Orthorhombic BaGe2F6 from first principles

This crystal was modelled from SrPb2F6 (Immm) by replacing Sr by Ba, then replacing Pb by Ge.

r2SCAN: meta-GGA DFT (our DFT code), gave the structure
HSE06: hybrid DFT (our DFT code), at the r2SCAN geometry
PBEsol: plane-wave DFT (our DFT code), relaxed for itself

Computing times, on virtual CPUs of a shared AMD EPYC server
Method | k-points | One run
r2SCAN (our DFT code) | 6×6×6 | 44 s on 1 CPU
PBEsol (our DFT code) | 6×6×6 | 25 s on 1 CPU
r2SCAN+rVV10 (our DFT code) | 6×6×6 | 30 s on 1 CPU
OFR2 (VASP) | 6×6×6 | not given
HSE06 (our DFT code) | 3×3×3 | 38 s on 1 CPU
DD-r2SCANH (our DFT code) | 3×3×3 | 57 s on 1 CPU
HSE06+BSE (VASP) | 5×5×5 | not given
One run is the wall time to compute the 9-atom cell from scratch, at fixed geometry with those k-points, plus any analysis of its bands, orbitals and charges, which differs between methods. One run of DD-r2SCANH (our DFT code) leaves out the run for its permittivity. The time of a method with +BSE in its name includes its semilocal bands and screening, but not the run whose gap it borrows.

A machine-learned potential finds that this structure, once disturbed, distorts and gains at least 131 meV per atom.

The crystal is orthorhombic (Immm). Its primitive cell in extended XYZ format, in Å:
9
Lattice="-4.3478 0 0 0 5.6235 0 2.1739 -2.8118 -6.2028" pbc="T T T"
F -2.174 4.222 0
F -2.174 1.402 0
F -2.174 -1.497 -3.794
F 0 4.309 -2.409
F -2.174 1.497 -3.794
F 0 1.315 -2.409
Ba 0 0 0
Ge -2.174 2.812 -2.328
Ge 0 0 -3.875

Ba has 8 F at 2.59 to 2.74 Å.

Property | r2SCAN | HSE06 | PBEsol
Band gap (eV) | 3.61 | 4.57 | 3.55
Formation energy (eV/atom) | −2.659 | n/a | −2.544
Volume per atom (Å³) | 16.85 | n/a | 15.72
Harmonic-mean electron mass (m_e) | 1.348 | n/a | 1.212
Harmonic-mean hole mass (m_e) | 1.97 | n/a | 1.81
Long-wavelength refractive index | 1.67 | n/a | 1.79

In r2SCAN the gap is indirect; the valence edge is mainly F p and Ge s; the conduction edge is mainly Ge p. The hybrid DD-r2SCANH in our DFT code disagrees on the band gap, giving 6.41 eV. Excitons were added by the Bethe-Salpeter equation (HSE06+BSE, in VASP), on PBEsol bands moved rigidly to the gap of HSE06. In tests, such excitons' binding energies lay up to 35% above those of published calculations. The ions are held still. In a polar crystal their screening weakens the real binding, at times severalfold if it is well under 1 eV. The equation's k-mesh and limited bands can put its refractive index 5% off, or 10% near the absorption edge. HSE06's gap is often 1 to 3 eV too narrow in a wide-gap crystal, and about 1 eV in a thin film, which puts the excitons too low by as much, and an index up to 15% too high. In HSE06+BSE, the lowest direct exciton's binding energy is 1.05 eV, the lowest bright exciton's energy is 4.02 eV and the mean refractive index at 589 nm is 1.88. The binding energy counts from the smallest direct gap, and that exciton is dark or weak.

At 0 K, r2SCAN finds it unstable, with imaginary vibration at the zone centre (down to 117i cm⁻¹).